Computed properties of MgTl2As2 (R-3m)

This crystal was built from MgAl2As2 (R-3m; itself made from MgIn2N2 by substitution) by replacing Al by Tl.

We optimised the atoms and lattice with plane-wave PBE in our DFT code, keeping the symmetry. For comparison we relaxed it with the machine-learned potential PET-MAD-S 1.6, r2SCAN (our DFT code) and PBEsol+D3(BJ) (GPAW).

Computing times, on virtual CPUs of a shared Intel Xeon (Granite Rapids) server
Method | k-points | One run
PBE (our DFT code) | 10×10×10 | 2.6 min on 1 CPU
PBEsol+D3(BJ) (GPAW) | 10×10×10 | not given
r2SCAN (our DFT code) | 10×10×10 | 91 s on 1 CPU
PET-MAD-S 1.6 | n/a | under 1 s on 1 CPU
One run is the wall time to compute the 5-atom cell from scratch, at fixed geometry with those k-points, plus any analysis of its bands, orbitals and charges, which differs between methods.

A machine-learned potential finds that this structure, once disturbed, distorts and gains at least 76 meV per atom. The density of states is a broadened average over interpolated bands, and can be 20% or more from the value at the Fermi level itself.

The crystal is trigonal, R-3m (No. 166, hexagonal axes), with a = 4.256 Å, c = 26.603 Å. Its sites are Mg 3a (0, 0, 0); Tl 6c (0, 0, 0.4425); As 6c (0, 0, 0.2792).

Property | PBE | PET-MAD-S 1.6 | r2SCAN | PBEsol+D3(BJ)
Formation energy (eV/atom) | −0.083 | −0.163 | −0.158 | −0.056
Volume per atom (Å³) | 27.82 | 26.23 | 26.53 | 24.79
Bulk modulus (GPa) | 33 | 45 | n/a | n/a
Density of states at E_F (states/eV per atom) | 0.34 | n/a | 0.21 | 0.23
Shear modulus (GPa) | 10 | 19 | n/a | n/a
Highest phonon at Γ (cm⁻¹) | 179 | 193 | n/a | n/a

It has no band gap in PBE, and the states at the Fermi level are mainly As p.

At 0 K, PBE finds no imaginary vibration at the zone centre.